Relaxed structures: CsCdCl2Br

One point defect at a time was put into CsCdCl2Br: Cl vacancy; Br vacancy; Cs vacancy. The perfect cell has 40 atoms. Its lattice was held, and the atoms relaxed.

CsCdCl2Br (P4/mmm), relaxed in r2SCAN:
{"group": "P4/mmm", "cell": {"a": 5.276, "c": 5.518}, "sites": [["Br", "1c", 0.5, 0.5, 0], ["Cd", "1d", 0.5, 0.5, 0.5], ["Cl", "2e", 0, 0.5, 0.5], ["Cs", "1a", 0, 0, 0]]}

A neutral Cl vacancy in CsCdCl2Br (P4/mmm), 40-atom cell, relaxed in r2SCAN:
{"group": "Fmmm", "cell": {"a": 11.037, "b": 21.104, "c": 21.104}, "sites": [["Br", "16k", 0.25, 0.1271, 0.25], ["Br", "16o", 0.2446, 0.1176, 0.5], ["Cd", "8h", 0, 0.1223, 0], ["Cd", "8h", 0, 0.1334, 0.5], ["Cd", "16m", 0, 0.1251, 0.2508], ["Cl", "4a", 0, 0, 0], ["Cl", "8c", 0, 0.25, 0.25], ["Cl", "8h", 0, 0.2462, 0], ["Cl", "8i", 0, 0, 0.2486], ["Cl", "16m", 0, 0.1145, 0.3792], ["Cl", "16m", 0, 0.1259, 0.1234], ["Cs", "16j", 0.25, 0.25, 0.1246], ["Cs", "16n", 0.2378, 0, 0.1305]]}

A neutral Cl vacancy in CsCdCl2Br (P4/mmm), 40-atom cell, relaxed in PBEsol:
{"group": "Fmmm", "cell": {"a": 10.92, "b": 20.874, "c": 20.874}, "sites": [["Br", "16k", 0.25, 0.1274, 0.25], ["Br", "16o", 0.245, 0.1172, 0], ["Cd", "8h", 0, 0.1226, 0.5], ["Cd", "8h", 0, 0.1327, 0], ["Cd", "16m", 0, 0.125, 0.2488], ["Cl", "4b", 0, 0, 0.5], ["Cl", "8c", 0, 0.25, 0.25], ["Cl", "8h", 0, 0.2466, 0.5], ["Cl", "8i", 0, 0, 0.2525], ["Cl", "16m", 0, 0.112, 0.1206], ["Cl", "16m", 0, 0.1265, 0.3766], ["Cs", "16j", 0.25, 0.25, 0.1246], ["Cs", "16n", 0.2365, 0, 0.3694]]}

A neutral Br vacancy in CsCdCl2Br (P4/mmm), 40-atom cell, relaxed in r2SCAN:
{"group": "I4/mmm", "cell": {"a": 14.923, "c": 11.037}, "sites": [["Br", "2b", 0, 0, 0.5], ["Br", "4c", 0, 0.5, 0], ["Br", "8h", 0.2425, 0.2425, 0.5], ["Cd", "4d", 0, 0.5, 0.25], ["Cd", "4e", 0, 0, 0.2556], ["Cd", "8f", 0.25, 0.25, 0.25], ["Cl", "16k", 0.1262, 0.3738, 0.25], ["Cl", "16m", 0.1211, 0.1211, 0.2233], ["Cs", "8i", 0, 0.2563, 0], ["Cs", "8j", 0, 0.2535, 0.5]]}

A neutral Br vacancy in CsCdCl2Br (P4/mmm), 40-atom cell, relaxed in PBEsol:
{"group": "I4/mmm", "cell": {"a": 14.76, "c": 10.92}, "sites": [["Br", "2b", 0, 0, 0.5], ["Br", "4c", 0, 0.5, 0], ["Br", "8h", 0.2415, 0.2415, 0.5], ["Cd", "4d", 0, 0.5, 0.25], ["Cd", "4e", 0, 0, 0.2549], ["Cd", "8f", 0.25, 0.25, 0.25], ["Cl", "16k", 0.1262, 0.3738, 0.25], ["Cl", "16m", 0.1211, 0.1211, 0.2196], ["Cs", "8i", 0, 0.2566, 0], ["Cs", "8j", 0, 0.2544, 0.5]]}

A neutral Cs vacancy in CsCdCl2Br (P4/mmm), 40-atom cell, spin-polarized, relaxed in r2SCAN:
{"group": "I4/mmm", "cell": {"a": 14.923, "c": 11.037}, "sites": [["Br", "8i", 0, 0.2465, 0], ["Br", "8j", 0, 0.2537, 0.5], ["Cd", "16n", 0, 0.2479, 0.2483], ["Cl", "16k", 0.1238, 0.3762, 0.25], ["Cl", "16m", 0.1289, 0.1289, 0.2624], ["Cs", "2b", 0, 0, 0.5], ["Cs", "4c", 0, 0.5, 0], ["Cs", "8h", 0.2478, 0.2478, 0]]}

A neutral Cs vacancy in CsCdCl2Br (P4/mmm), 40-atom cell, spin-polarized, relaxed in PBEsol:
{"group": "I4/mmm", "cell": {"a": 14.76, "c": 10.92}, "sites": [["Br", "8i", 0, 0.2467, 0], ["Br", "8j", 0, 0.2545, 0.5], ["Cd", "16n", 0, 0.2479, 0.2483], ["Cl", "16k", 0.1236, 0.3764, 0.25], ["Cl", "16m", 0.1295, 0.1295, 0.2651], ["Cs", "2b", 0, 0, 0.5], ["Cs", "4c", 0, 0.5, 0], ["Cs", "8h", 0.2478, 0.2478, 0]]}
